Trigonal Ti2AgAl3 from first principles

The starting structure is that of Al (Fm-3m), with 1/6 of the Al replaced by Ag and 1/3 of the Al replaced by Ti in one ordered arrangement.

Our DFT code relaxed the cell in r2SCAN, with our DFT code's soft PAW datasets, plane waves to 500 eV, Gaussian smearing of 0.1 eV. A copy was also relaxed with the hybrid HSE06 (our DFT code).

Computing times, on virtual CPUs of a shared AMD EPYC server
Method | k-points | One run
r2SCAN (our DFT code) | 16×16×3 | 58 s on 1 CPU
MS0 (VASP) | 16×16×3 | not given
rSCAN (VASP) | 16×16×3 | not given
HSE06 (our DFT code) | 13×13×3 | 49 s on 6 CPUs
One run is the wall time to compute the 6-atom cell from scratch, at fixed geometry with those k-points, plus any analysis of its bands, orbitals and charges, which differs between methods.

The plasma energy is the unscreened one, from the bands' slopes on the Fermi surface, which was sampled on a fine grid of its own, and not on the k-mesh. It is not the plasmon's energy, which is shifted by transitions between bands. Among metals that have been measured, Drude fits to optical data mostly come within 10% of such values for simple and noble metals. They are up to about 40% lower for transition metals and their compounds, and lower still for strongly correlated ones. The mean over directions is a root mean square, and can be far from the value in any one direction: here the values in the basal plane and along c differ by a factor of up to 1.5. The resistivity is only the part that phonons cause in a perfect, ordered crystal, by the Boltzmann equation with harmonic phonons and no thermal expansion. In tests, half of 74 compounds measured 1.1 to 2 times r2SCAN's value, or 1.2 to 2.1 times PBEsol's, in part from their defects. A quarter measured more, carbides often several times as much, and a few about a third less than was computed. With a mean free path under about 3 nm a real metal's resistivity begins to saturate. That is left out, and may be why PBEsol puts titanium's and vanadium's about 25% high. Vanadium's is 60% high in r2SCAN, which makes its coupling too strong. The mean over directions is the inverse of the mean conductivity, and is near a polycrystal's value. HSE06 tends to make a metal's bands too wide and its moments too large, so a GGA is often nearer to measurement.

Method | Formation energy (eV/atom) | Volume per atom (Å³) | Resistivity from phonons at 300 K (mean over directions), in μΩ cm | Drude plasma energy (mean over directions), in eV
r2SCAN | −0.097 | 16.68 | 51.6 | 4.00
HSE06 | −0.109 | 16.82 | n/a | n/a

It has no band gap in r2SCAN. It has none in HSE06 either.

At 0 K, r2SCAN finds no imaginary vibration in a supercell of 300 atoms.

The crystal is trigonal (P3m1). Its primitive cell in extended XYZ format, in Å:
6
Lattice="2.9231 0 0 -1.4615 2.5315 0 0 0 13.523" pbc="T T T"
Al 0 0 13.497
Al 0 0 6.793
Al 1.462 0.844 11.248
Ti 0 1.688 2.262
Ti 1.462 0.844 4.49
Ag 0 1.688 9.041